Tetragonal ZrIn8 from first principles

ZrIn8 was derived from TiGa8 (I4/mmm; itself made from TiPt8 by substitution) by replacing Ti by Zr, then replacing Ga by In.

PBE: plane-wave DFT (VASP), gave the structure
PET-OMat-S: machine-learned potential, relaxed for itself

Computing times, on virtual CPUs of a shared server
Method | k-points | One run
PBE (VASP) | 8×8×8 | 2 min on 6 CPUs
PET-OMat-S | n/a | under 1 s on 1 CPU
One run is the wall time to compute the 9-atom cell from scratch, at fixed geometry with those k-points, plus any analysis of its bands, orbitals and charges, which differs between methods.

A machine-learned potential finds that this structure, once disturbed, distorts and gains at least 44 meV per atom. The density of states is a broadened average over interpolated bands, and can be 20% or more from the value at the Fermi level itself.

data_ZrIn8
_symmetry_space_group_name_H-M 'I4/mmm'
_symmetry_Int_Tables_number 139
_cell_length_a 10.191
_cell_length_b 10.191
_cell_length_c 4.415
_cell_angle_alpha 90
_cell_angle_beta 90
_cell_angle_gamma 90
loop_
_atom_site_label
_atom_site_fract_x
_atom_site_fract_y
_atom_site_fract_z
Zr1 0 0 0
In1 0.3387 0.3387 0
In2 0 0.3278 0

Method | Formation energy (eV/atom) | Volume per atom (Å³) | Density of states at E_F (states/eV per atom)
PBE | 0.024 | 25.47 | 0.72
PET-OMat-S | 0.008 | 25.56 | n/a

It has no band gap in PBE, and the states at the Fermi level are mainly Zr d and In p. Local-orbital LDA in the program CP2K disagrees on the volume per atom, giving 23.22 Å³.

At 0 K, PET-OMat-S finds it unstable against strain. In PBE it is unstable against its elements.